CsAgTe (P-6m2)

The starting structure is a calculated one from the Alexandria database (agm001266044).

r2SCAN: meta-GGA DFT (VASP), gave the structure
HSE06: hybrid DFT (VASP), relaxed for itself

Computing times, on virtual CPUs of a shared Intel Xeon server
Method | k-points | One run
r2SCAN (VASP) | 7×7×5 | 72 s on 1 CPU
r2SCAN+SOC (VASP) | 7×7×5 | 2.9 min on 4 CPUs
r2SCANh (VASP) | 4×4×3 | 90 s on 2 CPUs
HSE06 (VASP) | 4×4×3 | 2 min on 4 CPUs
RPA@r2SCAN (VASP) | n/a | 1.7 h on 8 CPUs
One run is the wall time to compute the 3-atom cell from scratch, at fixed geometry with those k-points, plus any analysis of its bands, orbitals and charges, which differs between methods. Semilocal runs correct the energies, forces and stresses of r2SCANh (VASP) and HSE06 (VASP) for a coarse k-mesh, and a single run's time leaves them out. The RPA's time for a cell covers about twenty starts of its program, on the primitive cell and several k-meshes, which count as one run.

Spin-orbit coupling is left out of the gap, though the crystal holds Te. A mobility here is the drift mobility that phonons alone allow, with no impurities, defects or alloy disorder; a Hall mobility can be 0.6 to 2 times that. It is from the Boltzmann equation at the r2SCAN geometry, with bands fitted to a separate HSE06 run and spin–orbit coupling added. The phonons and couplings are PBEsol's, as the program for them takes no meta-GGA. The phonons are adjusted to match the speeds of sound and zone-centre vibrations of r2SCAN (VASP), and PBEsol's permittivity is lowered by a rule tuned to measured ones. In tests with r2SCAN the mobility was 0.7 to 1.2 times the highest measured one for the purest crystals (Si, Ge, GaAs and InP). Across 33 crystals this ratio was typically 1.3, as it was with PBEsol, and between 0.8 and 5 in four cases out of five. A change of under about 10% can be numerical. The HSE06 k-mesh is coarse, which can put its gap about 0.05 eV off.

data_CsAgTe
_symmetry_space_group_name_H-M 'P-6m2'
_symmetry_Int_Tables_number 187
_cell_length_a 4.83
_cell_length_b 4.83
_cell_length_c 5.62
_cell_angle_alpha 90
_cell_angle_beta 90
_cell_angle_gamma 120
loop_
_atom_site_label
_atom_site_fract_x
_atom_site_fract_y
_atom_site_fract_z
Ag1 0.3333 0.6667 0.5
Te1 0.6667 0.3333 0.5
Cs1 0 0 0

Property | r2SCAN | HSE06
Band gap (eV) | 0.87 | 1.31
Formation energy (eV/atom) | −0.788 | −0.788
Volume per atom (Å³) | 37.84 | 38.24
Electron mobility at 300 K (mean over directions), in cm²/(V s) | 463 | n/a

In r2SCAN the gap is indirect; the valence edge is mainly Te p and Ag d; the conduction edge is mainly Ag s and Te s. All-electron PBEsol in the program FLEUR disagrees on the band gap, giving 0.40 eV. vdW-DF3-opt2 typically makes a semiconductor's gap 1.2 eV too narrow. VdW-DF3-opt2 in the program Quantum ESPRESSO disagrees on the band gap, giving 0.42 eV.

At 0 K, r2SCAN finds no imaginary vibration at the zone centre. The RPA's numerical error is about 5 meV per atom in a crystal with a clear gap and 15 in one without, or at times three times that, so it doesn't resolve smaller differences. In RPA@r2SCAN (VASP), at the r2SCAN geometry, this crystal's formation energy from the elements is −0.797 eV/atom.